Relaxed structures from a DFT study of interstitial Cr in GeSe (Pnma)

They can include metastable forms and reference structures, such as a clean host or a free molecule. Learned potentials proposed many of the starting structures, and made any amorphous part.

A periodic cell (CrGe48Se48, atomic moments summing to 3.3 μB), relaxed in r2SCAN+rVV10:
97
Lattice="-10.9665 0 9.0978 10.9665 0 9.0978 0 11.3908 9.0978" pbc="T T T"
Se -1.624 0.944 2.314
Ge -1.375 2.876 3.986
Se 3.882 0.942 4.534
Ge 1.366 0.949 5.075
Ge 1.349 4.751 5.094
Ge -4.099 1.029 6.268
Se -1.599 1.039 6.791
Se 1.621 2.847 6.787
Se 1.61 6.654 6.795
Se -1.758 4.793 6.851
Ge 4.13 2.852 7.357
Ge -1.355 2.896 8.53
Ge -1.405 6.628 8.573
Se -7.088 0.958 9.093
Se 3.866 0.954 9.066
Se 7.127 2.824 9.088
Se 3.846 4.751 9.052
Se -3.849 2.873 9.202
Se -3.881 6.641 9.202
Ge 1.338 4.719 9.598
Ge 1.339 8.596 9.598
Ge -9.593 0.954 9.669
Ge 1.351 0.967 9.664
Ge -4.099 0.936 10.835
Ge 6.851 0.974 10.8
Ge -4.095 4.743 10.922
Ge 6.904 4.794 10.914
Ge -4.114 8.552 10.878
Se 1.671 2.869 11.343
Se 1.546 6.659 11.273
Se -1.602 0.964 11.449
Se -9.309 2.844 11.379
Se -1.624 8.564 11.439
Se 1.664 10.437 11.353
Se -1.606 4.755 11.451
Ge 4.014 6.655 11.743
Ge 4.207 2.835 11.902
Ge 4.202 10.468 11.898
Ge -6.801 2.854 11.954
Ge -6.818 6.658 11.961
Se 7.173 6.721 13
Ge -1.371 6.667 13.148
Ge -1.372 10.464 13.139
Ge -1.35 2.854 13.15
Se 3.871 0.982 13.629
Se 7.081 2.917 13.635
Se -7.109 4.755 13.648
Se 3.824 4.823 13.561
Se 3.842 8.476 13.579
Se -7.099 8.56 13.648
Se -3.849 2.867 13.713
Se -3.862 6.666 13.72
Se -3.861 10.467 13.707
Ge 1.352 0.983 14.183
Ge 1.294 4.758 14.241
Ge 1.322 8.539 14.23
Cr 5.463 6.614 14.656
Ge -4.095 0.961 15.402
Ge -4.119 4.757 15.423
Ge -4.114 8.582 15.423
Ge 6.817 8.695 15.515
Ge 6.709 4.539 15.598
Se -1.597 0.923 15.921
Se 1.646 2.869 15.889
Se 9.28 8.482 15.933
Se 1.654 10.444 15.883
Se -1.624 4.767 15.989
Se 1.55 6.651 15.963
Se -1.616 8.572 15.975
Ge 4.198 2.863 16.474
Ge -6.846 6.658 16.455
Ge 4.158 10.442 16.474
Ge -6.829 10.464 16.468
Ge 3.942 6.643 16.663
Ge 9.611 10.413 17.619
Ge -1.382 10.53 17.632
Ge -1.364 2.823 17.659
Ge -1.418 6.676 17.71
Se 3.856 4.739 18.222
Se -7.119 8.562 18.155
Se 3.847 8.556 18.215
Se 7.106 10.415 18.221
Se -3.836 10.531 18.159
Se -3.901 6.677 18.257
Ge 1.315 4.736 18.798
Ge 1.303 8.575 18.8
Ge -4.077 8.556 20.011
Se -1.525 4.715 20.385
Se -1.524 8.636 20.392
Se 1.632 6.656 20.476
Se 1.656 10.471 20.474
Ge 4.166 10.458 21.046
Ge -1.279 6.67 22.065
Ge -1.33 10.444 22.212
Se -3.854 10.434 22.796
Ge 1.361 8.564 23.291
Se 1.628 10.472 24.985

A periodic cell (CrGe24Se24, atomic moments summing to 3.3 μB), relaxed in r2SCAN+rVV10:
49
Lattice="0 -3.7969 -9.0978 0 -11.3908 0 -10.9665 0 -4.5489" pbc="T T T"
Ge -9.714 -14.212 -13.095
Ge -9.737 -10.377 -13.103
Ge -10.572 -6.608 -12.802
Se -9.301 -12.276 -11.428
Se -9.565 -8.485 -11.397
Cr -7.897 -6.566 -11.379
Se -9.579 -4.675 -11.391
Ge -6.79 -12.232 -10.888
Ge -6.24 -8.453 -10.745
Ge -6.249 -4.633 -10.743
Se -7.034 -10.347 -9.197
Se -7.066 -2.779 -9.225
Se -3.773 -12.383 -8.967
Se -6.856 -6.58 -9.023
Se -3.718 -8.602 -8.877
Se -3.702 -4.806 -8.9
Ge -9.553 -10.342 -8.712
Ge -9.562 -2.825 -8.709
Ge -9.456 -6.608 -8.634
Ge -4.124 -2.887 -7.273
Ge -4.092 -10.533 -7.22
Ge -4.105 -6.723 -7.202
Se -9.339 -12.254 -7.033
Se -9.296 -4.696 -6.983
Se -9.315 -8.48 -6.948
Se -1.618 -10.503 -6.667
Se -1.655 -2.838 -6.661
Se -1.65 -6.678 -6.575
Ge -6.874 -12.244 -6.29
Ge -6.851 -4.636 -6.253
Ge -6.877 -8.446 -6.191
Ge -1.29 -4.682 -4.951
Ge -1.375 -12.369 -4.945
Ge -1.34 -8.66 -4.928
Se -7.438 -2.747 -4.719
Se -7.23 -10.403 -4.559
Se -3.898 -8.554 -4.595
Se -7.271 -6.508 -4.557
Se -3.905 -12.376 -4.519
Se -3.824 -4.755 -4.493
Ge -4.275 -10.475 -2.863
Ge -4.238 -6.671 -2.844
Ge -4.19 -2.874 -2.798
Se -1.77 -10.453 -2.249
Se -1.741 -6.671 -2.237
Se -1.726 -2.863 -2.202
Ge -1.337 -8.565 -0.559
Ge -1.318 -4.799 -0.574
Ge -1.298 -0.917 -0.596

A periodic cell (CrGe48Se48, atomic moments summing to 3.3 μB), relaxed in r2SCAN+rVV10:
97
Lattice="-10.9665 0 9.0978 10.9665 0 9.0978 0 11.3908 9.0978" pbc="T T T"
Se -1.616 0.924 2.28
Ge -1.404 2.824 3.962
Se 3.837 1.007 4.532
Ge 1.326 0.996 5.026
Ge 0.444 4.747 5.36
Ge -4.171 0.918 6.259
Se -1.665 0.923 6.808
Se 1.394 2.843 6.787
Cr 3.074 4.734 6.765
Se 1.41 6.652 6.79
Se -1.747 4.755 6.885
Ge 4.707 2.81 7.418
Ge -1.362 2.783 8.537
Ge -1.365 6.718 8.548
Se -7.133 0.958 8.995
Se 3.892 0.954 8.989
Se -3.878 2.844 9.083
Se -3.878 6.639 9.095
Se 7.168 2.847 9.187
Se 4.028 4.745 9.152
Ge -9.633 0.968 9.603
Ge 1.38 0.976 9.551
Ge 1.458 4.744 9.611
Ge 1.375 8.53 9.562
Ge -4.147 0.946 10.786
Ge -4.131 4.737 10.801
Ge -4.141 8.53 10.807
Ge 6.836 0.916 10.852
Ge 6.853 4.731 10.899
Se -1.624 0.943 11.345
Se 1.622 2.83 11.307
Se -9.364 2.856 11.313
Se -1.616 4.742 11.35
Se 1.623 6.662 11.303
Se 1.632 10.447 11.286
Se -1.619 8.549 11.361
Ge -6.846 2.845 11.871
Ge 4.123 2.813 11.866
Ge -6.849 6.649 11.871
Ge 4.127 6.688 11.86
Ge 4.133 10.49 11.911
Ge -1.341 2.837 13.051
Ge -1.335 6.644 13.054
Ge -1.358 10.42 13.096
Se -7.07 4.747 13.491
Se 3.87 4.755 13.545
Se 3.849 0.931 13.59
Se -3.847 2.83 13.613
Se 7.062 2.823 13.626
Se -3.841 6.63 13.619
Se 7.058 6.66 13.614
Se -7.131 8.492 13.627
Se 3.863 8.569 13.591
Se -3.877 10.428 13.642
Ge 1.341 0.929 14.13
Ge 1.368 4.755 14.114
Ge 1.355 8.567 14.131
Ge -4.12 4.716 15.305
Ge 6.688 4.744 15.254
Ge -4.14 8.496 15.346
Ge 6.79 8.562 15.343
Ge -4.141 0.969 15.358
Se 1.603 2.852 15.818
Se 1.608 6.647 15.823
Se 1.591 10.469 15.836
Se -1.628 0.969 15.935
Se -1.629 4.732 15.913
Se -1.633 8.51 15.928
Se 9.297 8.569 15.913
Ge 4.096 2.853 16.403
Ge 4.104 6.649 16.412
Ge 4.094 10.443 16.386
Ge -6.881 10.458 16.379
Ge -6.269 6.697 16.539
Ge -1.287 2.841 17.615
Ge -1.307 6.627 17.611
Ge -1.379 10.416 17.626
Ge 9.592 10.454 17.635
Se 3.845 4.745 18.113
Se 3.842 8.548 18.099
Se -7.076 8.559 18.09
Se -3.881 10.426 18.182
Se 7.091 10.446 18.206
Se -3.821 6.623 18.265
Ge 1.352 4.749 18.703
Ge 1.34 8.53 18.7
Ge -4.137 8.564 19.926
Se 1.599 6.639 20.412
Se -1.62 8.557 20.447
Se 1.628 10.442 20.376
Se -1.629 4.749 20.474
Ge 4.126 10.404 21.007
Ge -1.409 6.676 22.156
Ge -1.363 10.452 22.164
Se -3.879 10.441 22.723
Ge 1.325 8.498 23.222
Se 1.585 10.418 24.933

A periodic cell (CrGe24Se24, charge +1, atomic moments summing to 3.9 μB), relaxed in r2SCAN+rVV10:
49
Lattice="0 -3.7969 -9.0978 0 -11.3908 0 -10.9665 0 -4.5489" pbc="T T T"
Ge -9.377 -10.442 -12.939
Se -9.325 -4.76 -11.536
Se -9.238 -12.353 -11.411
Se -9.184 -8.523 -11.423
Ge -6.822 -4.653 -10.938
Ge -6.749 -12.348 -10.755
Ge -6.676 -8.537 -10.8
Ge -1.411 -12.392 -9.655
Ge -1.448 -8.587 -9.644
Se -7.027 -6.572 -9.243
Se -7.221 -2.866 -9.151
Se -7.171 -10.442 -9.144
Se -3.844 -12.427 -9.021
Se -3.888 -8.621 -9.01
Se -3.749 -4.807 -9.042
Ge -9.49 -6.661 -8.793
Ge -9.683 -10.479 -8.647
Ge -9.738 -2.842 -8.601
Ge -4.141 -6.694 -7.369
Ge -4.139 -10.545 -7.327
Ge -4.082 -2.951 -7.33
Se -9.167 -8.519 -7.038
Se -9.21 -4.787 -6.997
Se -9.367 -12.339 -6.925
Se -1.66 -10.475 -6.738
Se -1.682 -6.723 -6.74
Se -1.616 -2.908 -6.731
Ge -6.86 -12.287 -6.376
Ge -6.647 -8.544 -6.284
Ge -6.677 -4.651 -6.332
Cr -10.653 -6.686 -5.987
Ge -1.339 -12.371 -5.071
Ge -1.448 -8.572 -5.012
Ge -1.397 -4.844 -5.025
Se -7.211 -10.428 -4.669
Se -7.149 -2.795 -4.667
Se -3.948 -8.688 -4.571
Se -7.002 -6.61 -4.629
Se -3.905 -4.766 -4.585
Se -3.811 -12.414 -4.504
Ge -9.686 -10.421 -4.072
Ge -9.608 -2.892 -4.099
Ge -4.61 -6.729 -3.048
Ge -4.165 -10.551 -2.807
Ge -4.174 -2.919 -2.849
Se -2.02 -6.691 -2.304
Se -1.661 -10.471 -2.246
Se -1.686 -2.926 -2.24
Ge -1.298 -0.995 -0.586

A periodic cell (CrGe48Se48, charge +1, atomic moments summing to 3.9 μB), relaxed in r2SCAN+rVV10:
97
Lattice="-10.9665 0 9.0978 10.9665 0 9.0978 0 11.3908 9.0978" pbc="T T T"
Se -1.585 0.943 2.318
Ge -1.307 2.837 4.022
Se 3.88 0.932 4.518
Ge 1.372 0.936 5.085
Ge 1.357 4.751 5.1
Ge -4.087 0.929 6.276
Se 1.654 2.837 6.786
Se 1.653 6.664 6.787
Se -1.596 0.937 6.865
Se -1.579 4.744 6.87
Ge 4.166 2.819 7.311
Ge -1.376 2.856 8.585
Ge -1.379 6.63 8.591
Se -3.912 2.791 9.045
Se 3.97 4.751 8.984
Se -3.914 6.695 9.046
Se -7.076 0.926 9.112
Se 3.871 0.948 9.053
Se 7.145 2.842 9.142
Ge 1.495 4.751 9.45
Ge 1.366 0.912 9.584
Ge 1.362 8.593 9.592
Ge -9.591 0.956 9.661
Ge -4.543 4.738 10.595
Ge -4.11 0.931 10.817
Ge 6.886 0.95 10.847
Ge 6.903 4.743 10.843
Ge -4.113 8.553 10.816
Se 1.755 2.877 11.243
Se 1.754 6.621 11.243
Se -1.927 4.739 11.276
Se 1.651 10.432 11.343
Se -1.602 0.953 11.375
Se -9.312 2.848 11.369
Se -1.604 8.532 11.376
Ge 4.162 10.436 11.9
Ge -6.814 2.851 11.951
Ge 4.264 2.857 11.954
Ge 4.266 6.646 11.957
Ge -6.819 6.65 11.95
Cr 0.319 4.749 12.305
Ge -1.436 2.831 13.074
Ge -1.437 6.656 13.077
Ge -1.335 10.425 13.104
Se 3.892 0.959 13.614
Se -7.103 4.749 13.645
Se 3.89 8.54 13.616
Se -7.089 8.565 13.616
Se 7.159 2.841 13.689
Se -3.894 2.853 13.709
Se 4.017 4.749 13.683
Se -3.895 6.631 13.707
Se 7.159 6.647 13.691
Se -3.829 10.423 13.665
Ge 1.39 0.978 14.183
Ge 1.387 8.519 14.185
Ge 1.618 4.749 14.425
Ge -4.098 0.944 15.397
Ge -4.092 4.741 15.426
Ge 6.898 4.743 15.392
Ge -4.102 8.543 15.391
Ge 6.879 8.559 15.376
Se -1.589 0.963 15.949
Se -1.591 8.524 15.946
Se 1.663 10.419 15.875
Se 1.714 2.83 15.968
Se -1.584 4.743 15.967
Se 1.716 6.668 15.97
Se 9.37 8.547 15.968
Ge -6.801 6.682 16.408
Ge 4.239 2.801 16.518
Ge 4.244 6.7 16.517
Ge 4.175 10.437 16.473
Ge -6.792 10.452 16.474
Ge -1.329 2.846 17.666
Ge -1.33 6.642 17.665
Ge -1.325 10.429 17.651
Ge 9.643 10.449 17.653
Se -7.099 8.549 18.15
Se 3.914 4.752 18.172
Se -3.822 6.644 18.239
Se 3.889 8.57 18.21
Se -3.828 10.42 18.232
Se 7.14 10.458 18.233
Ge 1.366 4.748 18.795
Ge 1.375 8.547 18.762
Ge -4.082 8.534 19.944
Se 1.652 10.465 20.438
Se -1.57 4.744 20.518
Se 1.652 6.651 20.466
Se -1.587 8.544 20.515
Ge 4.162 10.453 20.999
Ge -1.306 6.651 22.218
Ge -1.334 10.452 22.203
Se -3.828 10.457 22.766
Ge 1.37 8.565 23.281
Se 1.664 10.469 24.972

A periodic cell (CrGe24Se24, charge +1, atomic moments summing to 3.9 μB), relaxed in r2SCAN+rVV10:
49
Lattice="0 -3.7969 -9.0978 0 -11.3908 0 -10.9665 0 -4.5489" pbc="T T T"
Ge -9.624 -14.189 -13.067
Se -9.239 -12.272 -11.408
Se -9.282 -8.472 -11.421
Se -9.242 -4.707 -11.447
Ge -6.756 -12.344 -10.85
Ge -6.773 -8.429 -10.878
Ge -6.772 -4.627 -10.759
Ge -1.207 -12.271 -9.567
Ge -1.305 -4.87 -9.547
Se -6.841 -10.393 -9.281
Se -3.722 -12.435 -9.135
Se -3.759 -8.55 -9.109
Se -7.093 -6.579 -9.146
Se -3.828 -4.785 -9.068
Se -7.164 -2.747 -9.062
Ge -9.654 -2.956 -8.652
Ge -9.577 -6.661 -8.604
Ge -10.711 -10.81 -8.351
Ge -4.261 -10.501 -7.557
Ge -4.156 -6.695 -7.396
Ge -4.151 -2.892 -7.413
Cr -8.165 -10.604 -7.187
Se -9.705 -12.539 -6.875
Se -9.245 -4.753 -6.927
Se -1.744 -10.457 -6.824
Se -9.272 -8.357 -6.778
Se -1.665 -6.658 -6.746
Se -1.665 -2.886 -6.744
Ge -6.331 -12.351 -6.263
Ge -6.76 -8.28 -6.267
Ge -6.764 -4.676 -6.271
Ge -1.478 -12.324 -5.199
Ge -1.335 -8.573 -5.12
Ge -1.312 -4.78 -5.031
Se -7.147 -10.374 -4.727
Se -7.086 -2.746 -4.659
Se -3.801 -8.579 -4.49
Se -7.077 -6.486 -4.483
Se -3.788 -4.807 -4.475
Se -3.839 -12.383 -4.444
Ge -9.562 -6.588 -4.016
Ge -9.598 -2.803 -4.027
Ge -4.152 -10.444 -2.816
Ge -4.099 -6.704 -2.774
Ge -4.177 -2.966 -2.759
Se -1.603 -6.658 -2.204
Se -1.694 -2.874 -2.21
Se -1.632 -10.484 -2.097
Ge -1.258 -4.751 -0.529

A periodic cell (CrGe24Se24, charge +1, atomic moments summing to 4 μB), relaxed in r2SCAN+rVV10:
49
Lattice="0 -3.7969 -9.0978 0 -11.3908 0 -10.9665 0 -4.5489" pbc="T T T"
Ge -9.638 -6.645 -13.09
Ge -9.73 -14.21 -13.019
Ge -9.755 -10.49 -13.018
Se -8.929 -12.347 -11.496
Se -9.283 -8.543 -11.409
Se -9.244 -4.734 -11.414
Ge -6.801 -8.543 -10.798
Ge -6.76 -4.694 -10.781
Ge -6.076 -12.297 -10.081
Ge -1.275 -8.568 -9.621
Ge -1.321 -4.812 -9.61
Se -7.158 -6.634 -9.154
Se -3.754 -8.632 -9.024
Se -3.792 -4.816 -9.011
Se -3.719 -12.409 -8.925
Se -7.114 -10.305 -8.934
Se -7.092 -2.914 -8.943
Ge -9.657 -10.506 -8.658
Ge -9.687 -6.603 -8.683
Ge -9.663 -2.809 -8.683
Ge -4.153 -6.746 -7.357
Ge -4.105 -10.464 -7.274
Ge -4.135 -2.973 -7.287
Se -9.474 -8.542 -6.994
Se -9.4 -4.721 -6.983
Se -9.384 -12.363 -6.946
Se -1.65 -10.5 -6.682
Se -1.685 -6.681 -6.698
Se -1.679 -2.907 -6.662
Ge -7.001 -8.497 -6.481
Ge -6.9 -12.404 -6.397
Ge -6.9 -4.654 -6.439
Ge -1.288 -8.564 -5.058
Ge -1.388 -12.393 -4.969
Ge -1.403 -4.805 -4.978
Se -7.335 -10.48 -4.81
Se -7.371 -6.549 -4.772
Se -7.196 -2.846 -4.671
Se -3.888 -12.388 -4.466
Se -3.905 -4.825 -4.456
Se -3.847 -8.606 -4.427
Cr -6.388 -8.532 -3.46
Ge -4.151 -10.535 -2.756
Ge -4.24 -2.912 -2.79
Ge -4.112 -6.675 -2.74
Se -1.661 -10.508 -2.2
Se -1.623 -6.684 -2.195
Se -1.744 -2.896 -2.2
Ge -1.119 -8.596 -0.612

A periodic cell (CrGe48Se48, charge +3, atomic moments summing to 2.6 μB), relaxed in r2SCAN+rVV10:
97
Lattice="-10.9665 0 9.0978 10.9665 0 9.0978 0 11.3908 9.0978" pbc="T T T"
Se -1.561 0.881 2.307
Ge -1.314 2.811 3.988
Se 3.883 0.954 4.561
Ge 1.367 0.913 5.149
Ge 1.325 4.612 5.06
Ge -4.115 0.928 6.322
Se 1.616 6.625 6.74
Se 1.647 2.816 6.845
Se -1.486 4.593 6.845
Se -1.613 0.891 6.891
Ge 4.156 2.836 7.382
Ge -0.419 6.286 8.278
Ge -1.353 2.733 8.626
Se -7.098 0.949 9.126
Se 3.897 0.946 9.105
Se 7.13 2.744 9.143
Se -3.854 2.876 9.124
Se 3.854 4.768 9.096
Se -3.77 6.747 9.094
Cr -1.9 8.451 9.115
Ge 1.375 0.933 9.595
Ge -9.584 0.918 9.696
Ge 1.44 4.828 9.748
Ge 1.398 8.556 9.78
Ge 6.944 0.79 10.818
Ge -4.13 0.971 10.843
Ge -4.059 4.814 10.809
Ge 6.863 4.654 10.853
Se -9.339 2.833 11.331
Se 1.589 2.882 11.3
Se -1.617 0.952 11.363
Se -1.589 4.769 11.384
Se 1.652 6.655 11.442
Se 1.635 10.441 11.421
Se -1.786 8.502 11.572
Ge -6.811 2.837 11.939
Ge 4.145 2.871 11.943
Ge -6.883 6.638 11.977
Ge 4.215 6.644 11.996
Ge 4.184 10.44 11.974
Ge -1.346 2.841 13.073
Ge -1.365 6.575 13.16
Ge -1.36 10.438 13.158
Se 3.838 0.965 13.644
Se 7.107 6.601 13.649
Se -3.858 2.84 13.684
Se 7.142 2.832 13.723
Se -7.122 4.733 13.656
Se 3.886 4.736 13.673
Se -3.873 6.592 13.715
Se -7.182 8.539 13.683
Se 3.903 8.542 13.68
Se -3.87 10.435 13.712
Ge 1.324 1.077 14.165
Ge 1.386 8.532 14.247
Ge 1.365 4.764 14.254
Ge 6.837 8.558 15.298
Ge -4.129 0.899 15.351
Ge -4.115 4.708 15.421
Ge 6.876 4.769 15.412
Ge -4.098 8.514 15.395
Se 9.405 8.552 15.758
Se -1.544 1.051 15.857
Se 1.653 2.86 15.95
Se -1.609 4.736 15.99
Se 1.639 6.647 15.958
Se -1.62 8.505 15.97
Se 1.654 10.419 15.953
Ge 4.17 2.848 16.493
Ge 4.149 6.612 16.453
Ge 4.166 10.475 16.465
Ge -6.744 6.672 16.559
Ge -6.71 10.448 16.598
Ge 10.378 10.588 17.161
Ge -1.342 2.866 17.693
Ge -1.403 6.629 17.696
Ge -1.393 10.384 17.686
Se 3.913 4.753 18.2
Se -3.912 6.594 18.248
Se -7.094 8.544 18.241
Se 3.874 8.541 18.157
Se 7.244 10.253 18.197
Se -3.905 10.42 18.249
Ge 1.396 4.741 18.715
Ge 1.319 8.538 18.796
Ge 6.18 8.508 19.713
Ge -4.131 8.505 19.955
Se -1.596 4.695 20.47
Se 1.604 6.628 20.465
Se -1.616 8.514 20.483
Se 1.587 10.454 20.466
Ge 4.073 10.445 21.067
Ge -1.359 6.598 22.171
Ge -1.387 10.444 22.161
Se -3.893 10.453 22.689
Ge 1.265 8.548 23.189
Se 1.62 10.449 24.918

A periodic cell (CrGe24Se24, charge +3, atomic moments summing to 2.6 μB), relaxed in r2SCAN+rVV10:
49
Lattice="0 -3.7969 -9.0978 0 -11.3908 0 -10.9665 0 -4.5489" pbc="T T T"
Ge -9.83 -6.736 -13.115
Se -9.342 -4.662 -11.57
Se -9.292 -12.323 -11.464
Se -9.399 -8.547 -11.403
Ge -6.828 -12.247 -10.87
Ge -6.908 -8.494 -10.895
Ge -6.841 -4.693 -10.817
Ge -1.377 -8.536 -9.538
Se -7.171 -10.396 -9.179
Se -7.302 -6.601 -9.187
Se -7.14 -2.801 -9.161
Se -3.721 -4.761 -9.052
Se -3.846 -8.57 -9.011
Se -3.778 -12.437 -8.941
Ge -9.651 -10.412 -8.723
Ge -9.659 -6.646 -8.436
Ge -9.44 -2.88 -8.435
Ge -4.21 -10.491 -7.352
Ge -4.105 -6.634 -7.365
Ge -4.031 -2.977 -7.264
Se -9.359 -12.326 -6.984
Se -9.345 -8.546 -6.921
Se -1.627 -6.775 -6.802
Se -9.29 -4.742 -6.821
Se -1.438 -2.608 -6.762
Se -1.726 -10.425 -6.597
Ge -6.838 -12.341 -6.267
Ge -6.81 -8.474 -6.308
Ge -6.78 -4.661 -6.171
Ge -0.157 -4.102 -5.38
Ge -1.721 -8.621 -4.993
Ge -1.38 -12.251 -4.882
Se -7.198 -10.411 -4.665
Se -7.165 -6.604 -4.573
Se -3.847 -12.466 -4.471
Se -4.112 -8.675 -4.494
Se -3.49 -4.956 -4.508
Se -7.299 -2.776 -4.528
Cr -1.226 -6.142 -4.447
Ge -9.676 -10.303 -4.159
Ge -9.667 -6.631 -4.016
Ge -4.425 -6.683 -2.905
Ge -4.241 -10.603 -2.764
Ge -4.035 -3.06 -2.84
Se -1.725 -10.428 -2.282
Se -1.604 -2.906 -2.196
Se -1.863 -6.647 -2.1
Ge -1.304 -8.612 -0.552
Ge -1.255 -0.949 -0.604

A periodic cell (CrGe48Se48, charge +3, atomic moments summing to 2.6 μB), relaxed in r2SCAN+rVV10:
97
Lattice="-10.9665 0 9.0978 10.9665 0 9.0978 0 11.3908 9.0978" pbc="T T T"
Se -1.64 0.887 2.391
Ge -1.615 2.726 4.009
Se 3.862 0.965 4.533
Ge 1.362 0.946 5.062
Ge 1.31 4.741 5.271
Ge -4.174 0.872 6.361
Se -1.647 0.953 6.832
Se 1.596 2.861 6.824
Se 1.66 6.644 6.891
Se -1.767 4.762 7.02
Ge 4.157 2.886 7.394
Ge -1.345 2.747 8.61
Ge -1.408 6.709 8.685
Se -7.136 0.913 9.077
Se 3.851 0.971 9.057
Se 7.098 2.826 9.142
Se 3.878 4.748 9.131
Se -3.858 2.826 9.153
Se -3.901 6.668 9.176
Ge -9.646 0.886 9.681
Ge 1.345 0.998 9.664
Ge 1.361 4.754 9.695
Ge 1.356 8.537 9.71
Ge 6.782 0.932 10.822
Ge -4.137 0.938 10.876
Ge -4.126 4.725 10.859
Ge 6.854 4.719 10.883
Ge -4.144 8.558 10.875
Se -9.375 2.813 11.343
Se -1.631 1.024 11.445
Se 1.612 2.865 11.386
Se -1.636 4.759 11.422
Se 1.619 6.642 11.399
Se -1.646 8.538 11.446
Se 1.625 10.422 11.415
Ge -6.876 2.829 11.89
Ge 4.125 2.859 11.931
Ge 4.12 6.65 11.938
Ge -6.789 6.63 11.955
Ge 4.142 10.432 11.951
Ge -1.405 6.632 13.144
Ge -1.402 2.901 13.161
Ge -1.391 10.368 13.21
Se 3.828 0.946 13.634
Se -7.277 4.741 13.599
Se 3.873 4.755 13.646
Se -7.117 8.547 13.598
Se -3.907 2.847 13.717
Se 6.923 2.761 13.701
Cr 9.719 5.264 13.737
Se 7.469 6.479 13.673
Se -3.918 6.623 13.729
Se 3.898 8.528 13.662
Se -3.903 10.393 13.743
Ge 1.319 0.979 14.136
Ge 1.349 4.749 14.217
Ge 1.383 8.534 14.189
Ge 6.633 4.747 15.322
Ge 6.94 8.416 15.33
Ge -4.149 0.906 15.396
Ge -4.131 4.718 15.441
Ge -4.114 8.504 15.468
Se -1.639 0.929 15.944
Se 1.602 2.822 15.905
Se 1.604 6.647 15.925
Se 1.636 10.463 15.874
Se -1.626 4.74 15.986
Se -1.607 8.508 15.977
Se 9.387 8.524 15.999
Ge 4.154 10.48 16.432
Ge 4.104 2.829 16.494
Ge 4.097 6.632 16.46
Ge -6.82 10.418 16.498
Ge -6.725 6.646 16.57
Ge -1.307 10.437 17.631
Ge -1.366 2.811 17.654
Ge -1.353 6.623 17.693
Ge 9.608 10.449 17.671
Se 3.886 8.567 18.143
Se 3.805 4.737 18.196
Se -7.091 8.552 18.226
Se 7.101 10.431 18.24
Se -3.851 6.628 18.295
Se -3.811 10.393 18.326
Ge 1.393 8.711 18.575
Ge 1.283 4.609 18.66
Ge -4.071 8.47 20.032
Se 1.662 6.711 20.259
Se 1.658 10.47 20.421
Se -1.579 4.616 20.466
Se -1.435 8.768 20.468
Ge 4.143 10.51 20.982
Ge -0.159 7.288 21.886
Ge -1.355 10.604 22.281
Se -3.843 10.396 22.775
Ge 1.53 8.489 23.45
Se 1.561 10.402 24.947

A periodic cell (CrGe24Se24, charge +3, atomic moments summing to 2.6 μB), relaxed in r2SCAN+rVV10:
49
Lattice="0 -3.7969 -9.0978 0 -11.3908 0 -10.9665 0 -4.5489" pbc="T T T"
Ge -9.561 -14.355 -13.04
Se -9.332 -8.554 -11.553
Se -9.306 -12.322 -11.524
Se -9.311 -4.779 -11.253
Ge -6.857 -12.296 -10.811
Ge -6.886 -8.464 -10.79
Ge -6.843 -4.664 -10.695
Ge -1.346 -12.38 -9.511
Ge -1.353 -4.883 -9.507
Se -7.48 -10.383 -9.291
Se -3.752 -8.673 -9.144
Se -7.131 -2.752 -9.081
Se -3.845 -12.445 -9.02
Se -3.917 -4.857 -8.968
Se -7.283 -6.674 -8.947
Ge -9.586 -2.717 -8.535
Ge -9.815 -6.692 -8.356
Ge -10.408 -10.503 -8.223
Ge -4.012 -6.842 -7.527
Ge -4.157 -10.515 -7.437
Ge -4.158 -2.923 -7.273
Cr -7.377 -10.235 -6.88
Se -9.158 -12.181 -6.829
Se -1.706 -10.504 -6.789
Ge -6.302 -7.823 -6.776
Se -9.36 -4.619 -6.839
Se -1.668 -2.967 -6.755
Se -9.378 -8.702 -6.748
Se -1.716 -6.731 -6.686
Ge -6.858 -4.497 -6.316
Ge -6.144 -12.378 -5.711
Ge -1.322 -12.413 -5.183
Ge -1.369 -8.65 -5.051
Ge -1.342 -4.791 -4.996
Se -7.001 -6.538 -4.816
Se -3.827 -8.652 -4.48
Se -3.799 -4.836 -4.473
Se -3.852 -12.424 -4.438
Se -7.04 -10.384 -4.41
Se -7.047 -2.869 -4.399
Ge -9.559 -6.699 -4.172
Ge -9.594 -2.773 -4.016
Ge -4.216 -10.499 -2.8
Ge -4.13 -6.744 -2.814
Ge -4.151 -3.01 -2.728
Se -1.637 -6.748 -2.18
Se -1.64 -2.863 -2.233
Se -1.719 -10.557 -2.067
Ge -1.195 -4.776 -0.608

A periodic cell (CrGe24Se24, charge +1, atomic moments summing to 2.6 μB), relaxed in r2SCAN+rVV10:
49
Lattice="0 -3.7969 -9.0978 0 -11.3908 0 -10.9665 0 -4.5489" pbc="T T T"
Se -9.293 -4.705 -11.59
Se -9.263 -12.319 -11.53
Se -9.265 -8.535 -11.538
Ge -6.824 -12.282 -10.762
Ge -6.86 -4.729 -10.845
Ge -6.834 -8.464 -10.746
Ge -1.381 -12.421 -9.655
Ge -1.329 -4.821 -9.638
Se -7.339 -6.583 -9.159
Se -7.229 -2.81 -9.168
Se -7.274 -10.397 -9.118
Se -3.81 -12.457 -9.01
Se -3.804 -8.657 -9
Se -3.789 -4.834 -9.042
Ge -9.957 -6.663 -8.57
Ge -9.714 -2.84 -8.552
Ge -9.781 -10.469 -8.534
Ge -4.081 -6.722 -7.353
Ge -4.055 -10.58 -7.304
Ge -4.071 -2.974 -7.322
Se -9.318 -12.332 -6.874
Se -9.221 -8.557 -6.865
Se -1.606 -6.732 -6.759
Se -9.222 -4.643 -6.835
Se -1.583 -10.511 -6.726
Se -1.589 -2.921 -6.728
Ge -6.787 -12.276 -6.354
Ge -6.672 -8.559 -6.357
Ge -6.681 -4.577 -6.364
Cr -10.627 -6.655 -6.04
Ge -1.322 -4.854 -5.061
Ge -1.292 -12.41 -5.043
Ge -1.347 -8.578 -5.047
Se -6.914 -6.598 -4.703
Se -7.059 -10.409 -4.638
Se -3.866 -8.683 -4.604
Se -3.851 -4.794 -4.623
Se -7.057 -2.77 -4.613
Se -3.786 -12.428 -4.516
Ge -9.554 -10.418 -4.2
Ge -9.562 -2.829 -4.194
Ge -9.294 -6.622 -3.963
Ge -4.665 -6.744 -3.138
Ge -4.166 -10.539 -2.854
Ge -4.225 -2.953 -2.879
Se -2 -6.76 -2.288
Se -1.669 -10.515 -2.223
Se -1.722 -2.926 -2.229
Ge -1.448 -4.852 -0.658
